Relaxed structures: Pt3NiAl5

In Pt3NiAl5, one Al atom in 20 (site 4 of 5) was replaced by Fe, Ga or Pb. All runs used one cell of 36 atoms, in which the atoms and the lattice relaxed.

Pt3NiAl5 (P3m1), relaxed in PBEsol:
{"group": "P3m1", "cell": {"a": 4.141, "c": 10.069}, "sites": [["Al", "1a", 0, 0, 0.4243], ["Al", "1a", 0, 0, 0.9168], ["Al", "1b", "1/3", "2/3", 0.0847], ["Al", "1c", "2/3", "1/3", 0.2512], ["Al", "1c", "2/3", "1/3", 0.7358], ["Ni", "1b", "1/3", "2/3", 0.5853], ["Pt", "1a", 0, 0, 0.6693], ["Pt", "1b", "1/3", "2/3", 0.3347], ["Pt", "1c", "2/3", "1/3", 0.998]]}

Fe substituting for Al (site 4 of 5) in Pt3NiAl5 (P3m1), 1 in 20, spin-polarized, relaxed in PBEsol:
{"group": "P3m1", "cell": {"a": 8.273, "c": 10.058}, "sites": [["Al", "1a", 0, 0, 0.2453], ["Al", "1b", "1/3", "2/3", 0.0859], ["Al", "1c", "2/3", "1/3", 0.425], ["Al", "1c", "2/3", "1/3", 0.9175], ["Al", "3d", 0.0005, 0.5002, 0.2516], ["Al", "3d", 0.1653, 0.3305, 0.425], ["Al", "3d", 0.1664, 0.3329, 0.9155], ["Al", "3d", 0.3318, 0.1659, 0.0848], ["Al", "3d", 0.5007, 0.0015, 0.7365], ["Fe", "1a", 0, 0, 0.7295], ["Ni", "1b", "1/3", "2/3", 0.5859], ["Ni", "3d", 0.3292, 0.1646, 0.5873], ["Pt", "1a", 0, 0, 0.9924], ["Pt", "1b", "1/3", "2/3", 0.3365], ["Pt", "1c", "2/3", "1/3", 0.6695], ["Pt", "3d", 0.0004, 0.5002, 0.999], ["Pt", "3d", 0.1683, 0.3367, 0.6696], ["Pt", "3d", 0.3328, 0.1664, 0.335]]}

Fe substituting for Al (site 4 of 5) in Pt3NiAl5 (P3m1), 1 in 20, spin-polarized, relaxed in r2SCAN:
{"group": "P3m1", "cell": {"a": 8.292, "c": 10.09}, "sites": [["Al", "1a", 0, 0, 0.2462], ["Al", "1b", "1/3", "2/3", 0.0859], ["Al", "1c", "2/3", "1/3", 0.4236], ["Al", "1c", "2/3", "1/3", 0.9173], ["Al", "3d", 0.0005, 0.5003, 0.2514], ["Al", "3d", 0.1655, 0.331, 0.4239], ["Al", "3d", 0.1668, 0.3336, 0.916], ["Al", "3d", 0.3322, 0.1661, 0.0851], ["Al", "3d", 0.5007, 0.0015, 0.7384], ["Fe", "1a", 0, 0, 0.732], ["Ni", "1b", "1/3", "2/3", 0.5845], ["Ni", "3d", 0.3318, 0.1659, 0.5858], ["Pt", "1a", 0, 0, 0.9945], ["Pt", "1b", "1/3", "2/3", 0.3356], ["Pt", "1c", "2/3", "1/3", 0.669], ["Pt", "3d", 0.0001, 0.5001, 0.9993], ["Pt", "3d", 0.1687, 0.3373, 0.6691], ["Pt", "3d", 0.3329, 0.1664, 0.3348]]}

Ga substituting for Al (site 4 of 5) in Pt3NiAl5 (P3m1), 1 in 20, relaxed in PBEsol:
{"group": "P3m1", "cell": {"a": 8.282, "c": 10.072}, "sites": [["Al", "1a", 0, 0, 0.2511], ["Al", "1b", "1/3", "2/3", 0.0849], ["Al", "1c", "2/3", "1/3", 0.4245], ["Al", "1c", "2/3", "1/3", 0.9163], ["Al", "3d", 0.0003, 0.5002, 0.7353], ["Al", "3d", 0.1668, 0.3337, 0.9171], ["Al", "3d", 0.1669, 0.3337, 0.4242], ["Al", "3d", 0.3336, 0.1668, 0.0848], ["Al", "3d", 0.5, 0, 0.251], ["Ga", "1a", 0, 0, 0.7365], ["Ni", "1b", "1/3", "2/3", 0.5862], ["Ni", "3d", 0.3338, 0.1669, 0.5849], ["Pt", "1a", 0, 0, 0.9995], ["Pt", "1b", "1/3", "2/3", 0.3348], ["Pt", "1c", "2/3", "1/3", 0.6692], ["Pt", "3d", 0.1669, 0.3338, 0.6691], ["Pt", "3d", 0.3333, 0.1667, 0.3347], ["Pt", "3d", 0.5001, 0.0001, 0.9978]]}

Ga substituting for Al (site 4 of 5) in Pt3NiAl5 (P3m1), 1 in 20, relaxed in r2SCAN:
{"group": "P3m1", "cell": {"a": 8.3, "c": 10.089}, "sites": [["Al", "1a", 0, 0, 0.2512], ["Al", "1b", "1/3", "2/3", 0.0852], ["Al", "1c", "2/3", "1/3", 0.4229], ["Al", "1c", "2/3", "1/3", 0.9164], ["Al", "3d", 0, 0.5, 0.2513], ["Al", "3d", 0.0001, 0.5001, 0.7371], ["Al", "3d", 0.1668, 0.3336, 0.4227], ["Al", "3d", 0.1669, 0.3338, 0.9173], ["Al", "3d", 0.3336, 0.1668, 0.0849], ["Ga", "1a", 0, 0, 0.7377], ["Ni", "1b", "1/3", "2/3", 0.586], ["Ni", "3d", 0.3337, 0.1669, 0.5847], ["Pt", "1a", 0, 0, 0.9999], ["Pt", "1b", "1/3", "2/3", 0.3349], ["Pt", "1c", "2/3", "1/3", 0.6685], ["Pt", "3d", 0.1671, 0.3342, 0.6684], ["Pt", "3d", 0.3334, 0.1667, 0.3346], ["Pt", "3d", 0.5, 0.0001, 0.9982]]}

Pb substituting for Al (site 4 of 5) in Pt3NiAl5 (P3m1), 1 in 20, relaxed in PBEsol:
{"group": "P3m1", "cell": {"a": 8.353, "c": 10.075}, "sites": [["Al", "1a", 0, 0, 0.2562], ["Al", "1b", "1/3", "2/3", 0.0833], ["Al", "1c", "2/3", "1/3", 0.4241], ["Al", "1c", "2/3", "1/3", 0.9184], ["Al", "3d", 0.1667, 0.3334, 0.421], ["Al", "3d", 0.1685, 0.337, 0.9209], ["Al", "3d", 0.3337, 0.1668, 0.085], ["Al", "3d", 0.5005, 0.0011, 0.2519], ["Al", "3d", 0.5024, 0.0048, 0.738], ["Ni", "1b", "1/3", "2/3", 0.5775], ["Ni", "3d", 0.3388, 0.1694, 0.5844], ["Pb", "1a", 0, 0, 0.7302], ["Pt", "1a", 0, 0, 0.0079], ["Pt", "1b", "1/3", "2/3", 0.3304], ["Pt", "1c", "2/3", "1/3", 0.6699], ["Pt", "3d", 0.1767, 0.3534, 0.6662], ["Pt", "3d", 0.3345, 0.1673, 0.335], ["Pt", "3d", 0.5005, 0.0011, 0.9982]]}

Pb substituting for Al (site 4 of 5) in Pt3NiAl5 (P3m1), 1 in 20, relaxed in r2SCAN:
{"group": "P3m1", "cell": {"a": 8.369, "c": 10.095}, "sites": [["Al", "1a", 0, 0, 0.2562], ["Al", "1b", "1/3", "2/3", 0.0839], ["Al", "1c", "2/3", "1/3", 0.4227], ["Al", "1c", "2/3", "1/3", 0.9182], ["Al", "3d", 0.1667, 0.3335, 0.4194], ["Al", "3d", 0.1689, 0.3378, 0.9216], ["Al", "3d", 0.3337, 0.1668, 0.085], ["Al", "3d", 0.5006, 0.0011, 0.252], ["Al", "3d", 0.5022, 0.0043, 0.7394], ["Ni", "1b", "1/3", "2/3", 0.5779], ["Ni", "3d", 0.3392, 0.1696, 0.584], ["Pb", "1a", 0, 0, 0.7318], ["Pt", "1a", 0, 0, 0.0085], ["Pt", "1b", "1/3", "2/3", 0.3307], ["Pt", "1c", "2/3", "1/3", 0.6694], ["Pt", "3d", 0.1766, 0.3532, 0.6653], ["Pt", "3d", 0.3345, 0.1672, 0.3349], ["Pt", "3d", 0.5006, 0.0011, 0.9986]]}
